Computed properties of Mo6Al2C (I4/mmm)

This crystal was modelled from V6Al2C (Immm) by replacing V by Mo.

PBEsol: plane-wave DFT (GPAW), gave the structure
SevenNet-0: machine-learned potential, relaxed for itself

Computing times, on virtual CPUs of a shared AMD EPYC server
Method | k-points | One run
PBEsol (GPAW) | 8×8×8 | 2.9 min on 4 CPUs
r2SCAN (VASP) | 8×8×8 | not given
SevenNet-0 | n/a | under 1 s on 1 CPU
One run is the wall time to compute the 9-atom cell from scratch, at fixed geometry with those k-points, plus any analysis of its bands, orbitals and charges, which differs between methods.

The formation energy's elemental references include diamond-cubic C. The density of states is a broadened average over interpolated bands, and can be 20% or more from the value at the Fermi level itself.

{"space_group": "I4/mmm (No. 139)", "abc_angstrom": [6.049, 6.049, 7.082], "angles": [90, 90, 90], "sites": [["C", "2a", 0, 0, 0], ["Al", "4d", 0, 0.5, 0.25], ["Mo", "4e", 0, 0, 0.2882], ["Mo", "8h", 0.244, 0.244, 0]]}

At 0 K, SevenNet-0 finds it unstable, with imaginary vibration at the zone centre (down to 63i cm⁻¹).

Method | Formation energy (eV/atom) | Volume per atom (Å³) | Density of states at E_F (states/eV per atom)
PBEsol | −0.021 | 14.40 | 0.82
SevenNet-0 | −0.108 | 14.64 | n/a

It has no band gap in PBEsol, and the states at the Fermi level are mainly Mo d.